Tetragonal BaPt2B2C from first principles

This crystal was built from SrPt2B2C (I4/mmm) by replacing Sr by Ba.

The geometry is from r2SCAN (our DFT code, 500 eV cutoff) under symmetry constraints. Values from PBEsol (our DFT code) follow a separate relaxation.

Computing times, on virtual CPUs of a shared AMD EPYC server
Method | k-points | One run
r2SCAN (our DFT code) | 11×11×11 | 78 s on 1 CPU
PBEsol (our DFT code) | 11×11×11 | 46 s on 1 CPU
MS-PBEl (VASP) | 11×11×11 | not given
r2SCAN+rVV10 (our DFT code) | 11×11×11 | 41 s on 1 CPU
HSE06 (our DFT code) | 9×9×9 | 76 s on 6 CPUs
One run is the wall time to compute the 6-atom cell from scratch, at fixed geometry with those k-points, plus any analysis of its bands, orbitals and charges, which differs between methods.

The formation energy's elemental references include diamond-cubic C. The plasma energy is the unscreened one, from the bands' slopes on the Fermi surface, which was sampled on a fine grid of its own, and not on the k-mesh. It is not the plasmon's energy, which is shifted by transitions between bands. Among metals that have been measured, Drude fits to optical data mostly come within 10% of such values for simple and noble metals. They are up to about 40% lower for transition metals and their compounds, and lower still for strongly correlated ones. The mean over directions is a root mean square. Spin-orbit coupling can matter with Pt: in tests on metals with 5d elements, it lowered the plasma energy by 5% typically and 17% at most. The resistivity is only the part that phonons cause in a perfect, ordered crystal, by the Boltzmann equation with harmonic phonons and no thermal expansion. In tests, half of 74 compounds measured 1.1 to 2 times r2SCAN's value, or 1.2 to 2.1 times PBEsol's, in part from their defects. A quarter measured more, carbides often several times as much, and a few about a third less than was computed. Spin-orbit coupling is left out, and can matter with Pt: in tests with Ta, W, Re, Ir and Pt, leaving it out put the resistivity 4 to 36% low. The mean over directions is the inverse of the mean conductivity, and is near a polycrystal's value.

Method | Formation energy (eV/atom) | Volume per atom (Å³) | Resistivity from phonons at 300 K (mean over directions), in μΩ cm | Drude plasma energy (mean over directions), in eV
r2SCAN | −0.461 | 14.23 | 19.0 | 3.52
PBEsol | −0.398 | 13.89 | 15.4 | 3.59

It has no band gap in r2SCAN. It has none in HSE06 either.

At 0 K, r2SCAN finds no imaginary vibration in a supercell of 384 atoms.

The crystal is tetragonal (I4/mmm). Its primitive cell in JSON:
{"lattice_angstrom": [[-4.0317, 0.0, 0.0], [0.0, 4.0317, 0.0], [2.0159, -2.0159, -5.2537]], "species": ["B", "B", "C", "Ba", "Pt", "Pt"], "fractional": [[0.6404, 0.6404, 0.2809], [0.3596, 0.3596, 0.7191], [0.5, 0.5, 0.0], [0.0, 0.0, 0.0], [0.75, 0.25, 0.5], [0.25, 0.75, 0.5]]}